Relaxed structures: Hf2TiTe6

One point defect at a time was put into Hf2TiTe6: Ti vacancy; Te vacancy (site 1 of 3); Te vacancy (site 2 of 3). The perfect cell has 36 atoms. Its lattice was held, and the atoms relaxed.

A neutral Ti vacancy in Hf2TiTe6 (P-3m1), 36-atom cell, relaxed in r2SCAN+D3(BJ):
{"group": "C2", "cell": {"a": 13.542, "b": 7.819, "c": 20.024, "beta": 90.0}, "sites": [["Hf", "4c", 0.0028, 0.0012, 0.171], ["Hf", "4c", 0.0031, 0.5006, 0.1709], ["Hf", "4c", 0.247, 0.7507, 0.8286], ["Hf", "4c", 0.2475, 0.2513, 0.8293], ["Te", "4c", 0.0639, 0.2231, 0.5564], ["Te", "4c", 0.0807, 0.2511, 0.9177], ["Te", "4c", 0.081, 0.7513, 0.9173], ["Te", "4c", 0.0852, 0.7546, 0.5811], ["Te", "4c", 0.0858, 0.251, 0.2597], ["Te", "4c", 0.0862, 0.7511, 0.2592], ["Te", "4c", 0.1639, 0.501, 0.7404], ["Te", "4c", 0.1639, 0.0023, 0.7404], ["Te", "4c", 0.1679, 0.5058, 0.4176], ["Te", "4c", 0.1693, 0.501, 0.0825], ["Te", "4c", 0.1694, 0.0018, 0.0825], ["Te", "4c", 0.1901, 0.9887, 0.4145], ["Ti", "2b", 0, 0.5335, 0.5], ["Ti", "4c", 0.2464, 0.7462, 0.5022]]}

A neutral Ti vacancy in Hf2TiTe6 (P-3m1), 36-atom cell, relaxed in rVV10:
{"group": "C2", "cell": {"a": 13.697, "b": 7.908, "c": 20.051, "beta": 90.0}, "sites": [["Hf", "4c", 0.0024, 0.0021, 0.1706], ["Hf", "4c", 0.003, 0.501, 0.1706], ["Hf", "4c", 0.247, 0.7509, 0.8288], ["Hf", "4c", 0.2479, 0.252, 0.8297], ["Te", "4c", 0.0654, 0.2234, 0.5582], ["Te", "4c", 0.081, 0.2513, 0.9195], ["Te", "4c", 0.0815, 0.7515, 0.919], ["Te", "4c", 0.0844, 0.7542, 0.5824], ["Te", "4c", 0.0852, 0.2511, 0.261], ["Te", "4c", 0.0859, 0.7512, 0.2604], ["Te", "4c", 0.1641, 0.0028, 0.7392], ["Te", "4c", 0.1642, 0.5014, 0.7389], ["Te", "4c", 0.1679, 0.504, 0.4164], ["Te", "4c", 0.1689, 0.5013, 0.0808], ["Te", "4c", 0.1691, 0.0021, 0.0808], ["Te", "4c", 0.1879, 0.9886, 0.414], ["Ti", "2b", 0, 0.5322, 0.5], ["Ti", "4c", 0.2456, 0.7448, 0.5021]]}

A neutral Te vacancy (site 1 of 3) in Hf2TiTe6 (P-3m1), 36-atom cell, relaxed in r2SCAN+D3(BJ):
{"group": "P3m1", "cell": {"a": 7.819, "c": 20.024}, "sites": [["Hf", "1a", 0, 0, 0.331], ["Hf", "1a", 0, 0, 0.6694], ["Hf", "3d", 0, 0.5, 0.331], ["Hf", "3d", 0.0047, 0.5024, 0.6682], ["Te", "1b", "1/3", "2/3", 0.082], ["Te", "1b", "1/3", "2/3", 0.4195], ["Te", "1c", "2/3", "1/3", 0.2428], ["Te", "1c", "2/3", "1/3", 0.5828], ["Te", "1c", "2/3", "1/3", 0.9181], ["Te", "3d", 0.1666, 0.3332, 0.2428], ["Te", "3d", 0.1667, 0.3335, 0.5808], ["Te", "3d", 0.1676, 0.3352, 0.9175], ["Te", "3d", 0.3326, 0.1663, 0.0815], ["Te", "3d", 0.3334, 0.1667, 0.4197], ["Te", "3d", 0.3357, 0.1678, 0.7572], ["Ti", "1a", 0, 0, 0.999], ["Ti", "3d", 0.0001, 0.5, 0]]}

A neutral Te vacancy (site 1 of 3) in Hf2TiTe6 (P-3m1), 36-atom cell, relaxed in rVV10:
{"group": "P3m1", "cell": {"a": 7.908, "c": 20.051}, "sites": [["Hf", "1c", "2/3", "1/3", 0.3311], ["Hf", "1c", "2/3", "1/3", 0.6703], ["Hf", "3d", 0.1657, 0.3314, 0.6682], ["Hf", "3d", 0.1666, 0.3332, 0.3311], ["Te", "1a", 0, 0, 0.0831], ["Te", "1a", 0, 0, 0.421], ["Te", "1b", "1/3", "2/3", 0.2415], ["Te", "1b", "1/3", "2/3", 0.5813], ["Te", "1b", "1/3", "2/3", 0.9167], ["Te", "3d", 0, 0.5, 0.4212], ["Te", "3d", 0.0024, 0.5012, 0.7589], ["Te", "3d", 0.331, 0.1655, 0.916], ["Te", "3d", 0.3325, 0.1662, 0.58], ["Te", "3d", 0.3335, 0.1668, 0.2415], ["Te", "3d", 0.5004, 0.0009, 0.0825], ["Ti", "1c", "2/3", "1/3", 0.9984], ["Ti", "3d", 0.1667, 0.3333, 0.9999]]}

A neutral Te vacancy (site 2 of 3) in Hf2TiTe6 (P-3m1), 36-atom cell, relaxed in r2SCAN+D3(BJ):
{"group": "P3m1", "cell": {"a": 7.819, "c": 20.024}, "sites": [["Hf", "1b", "1/3", "2/3", 0.3332], ["Hf", "1b", "1/3", "2/3", 0.6701], ["Hf", "3d", 0.3331, 0.1665, 0.3311], ["Hf", "3d", 0.3334, 0.1667, 0.6693], ["Te", "1a", 0, 0, 0.2423], ["Te", "1a", 0, 0, 0.581], ["Te", "1c", "2/3", "1/3", 0.1012], ["Te", "1c", "2/3", "1/3", 0.4192], ["Te", "1c", "2/3", "1/3", 0.7576], ["Te", "3d", 0.0007, 0.5004, 0.5813], ["Te", "3d", 0.003, 0.5015, 0.2434], ["Te", "3d", 0.1606, 0.3212, 0.071], ["Te", "3d", 0.166, 0.3319, 0.42], ["Te", "3d", 0.1661, 0.3322, 0.7581], ["Te", "3d", 0.502, 0.004, 0.9153], ["Ti", "1b", "1/3", "2/3", 0.9959], ["Ti", "3d", 0.3904, 0.1952, 0.0047]]}

A neutral Te vacancy (site 2 of 3) in Hf2TiTe6 (P-3m1), 36-atom cell, relaxed in rVV10:
{"group": "P3m1", "cell": {"a": 7.908, "c": 20.051}, "sites": [["Hf", "1b", "1/3", "2/3", 0.3332], ["Hf", "1b", "1/3", "2/3", 0.6703], ["Hf", "3d", 0.3331, 0.1666, 0.3309], ["Hf", "3d", 0.3335, 0.1667, 0.6691], ["Te", "1a", 0, 0, 0.2406], ["Te", "1a", 0, 0, 0.5794], ["Te", "1c", "2/3", "1/3", 0.1003], ["Te", "1c", "2/3", "1/3", 0.4205], ["Te", "1c", "2/3", "1/3", 0.7589], ["Te", "3d", 0.0009, 0.5004, 0.5798], ["Te", "3d", 0.0034, 0.5017, 0.2418], ["Te", "3d", 0.1608, 0.3216, 0.0731], ["Te", "3d", 0.1658, 0.3317, 0.7595], ["Te", "3d", 0.1659, 0.3319, 0.4213], ["Te", "3d", 0.5018, 0.0036, 0.9146], ["Ti", "1b", "1/3", "2/3", 0.9966], ["Ti", "3d", 0.3861, 0.193, 0.0045]]}
